Crystal record: Si5C3Sn2 (Cm)

Si5C3Sn2 was built from Si5C3Ge2 (Cm; itself made from SiC by substitution) by replacing Ge by Sn.

VASP relaxed the cell in PBE, with PBE PAW potentials (C, Si, Sn_d), a 520 eV cutoff, Gaussian smearing of 0.1 eV. A copy was also relaxed with the machine-learned potential MACE-MPA-0.

Computing times, on virtual CPUs of a shared server
Method | k-points | One run
PBE (VASP) | 10×10×10 | 3.5 min on 8 CPUs
MACE-MPA-0 | n/a | under 1 s on 1 CPU
One run is the wall time to compute the 10-atom cell from scratch, at fixed geometry with those k-points, plus any analysis of its bands, orbitals and charges, which differs between methods.

An atom moved by 0.9 Å as the cell relaxed, so its bonds may not be those that it was built with. The cell's proportions changed by 48% as it relaxed. A machine-learned potential finds that this structure, once disturbed, distorts and gains at least 48 meV per atom. The density of states is a broadened average over interpolated bands, and can be 20% or more from the value at the Fermi level itself. The formation energy's elemental references include diamond-cubic C.

Property | PBE | MACE-MPA-0
Formation energy (eV/atom) | 0.227 | 0.168
Volume per atom (Å³) | 16.40 | 17.05
Bulk modulus (GPa) | n/a | 37
Density of states within 0.4 eV of E_F (states/eV per atom) | 0.26 | n/a

It has no band gap in PBE, and the states at the Fermi level are mainly Si p and Sn p.

At 0 K, MACE-MPA-0 finds it unstable, with imaginary vibration in a supercell of 80 atoms (down to 197i cm⁻¹). In PBE it is unstable against its elements.

The crystal is monoclinic (Cm). Its primitive cell in POSCAR format:
Si5C3Sn2
1.0
0 -3.076 0
-5.1577 1.538 -0.0511
-1.4751 -1.538 -10.3538
C Si Sn
3 5 2
Direct
0.0428 0.018 0.9324
0.4023 0.6074 0.8028
0.7531 0.1852 0.679
0.8802 0.8744 0.1139
0.2054 0.3712 0.9605
0.557 0.954 0.8401
0.9189 0.5445 0.7066
0.2736 0.1282 0.581
0.1511 0.7397 0.4376
0.5656 0.3273 0.196